Relaxed structures: TaNbCo4

One point defect at a time was put into TaNbCo4: Ta-on-Co antisite; Ta vacancy. The perfect cell has 24 atoms. Its lattice was held, and the atoms relaxed.

A neutral Ta-on-Co antisite in TaNbCo4 (F-43m), 24-atom cell, spin-polarized, relaxed in PBE (VASP):
{"group": "R3m", "cell": {"a": 9.502, "c": 11.638}, "sites": [["Co", "9b", 0.0002, 0.5001, 0.375], ["Co", "9b", 0.0853, 0.1706, 0.5432], ["Co", "9b", 0.1712, 0.0856, 0.2062], ["Co", "18c", 0.0003, 0.2489, 0.8749], ["Nb", "3a", 0, 0, 0.9963], ["Nb", "9b", 0.173, 0.3459, 0.3343], ["Ta", "3a", 0, 0, 0.3746], ["Ta", "3a", 0, 0, 0.7513], ["Ta", "9b", 0.0138, 0.5069, 0.7509]]}

A neutral Ta vacancy in TaNbCo4 (F-43m), 24-atom cell, spin-polarized, relaxed in PBE (VASP):
{"group": "P-43m", "cell": {"a": 6.719}, "sites": [["Co", "4e", 0.3766, 0.3766, 0.3766], ["Co", "12i", 0.129, 0.129, 0.3794], ["Nb", "4e", 0.2229, 0.2229, 0.7771], ["Ta", "3c", 0, 0.5, 0.5]]}
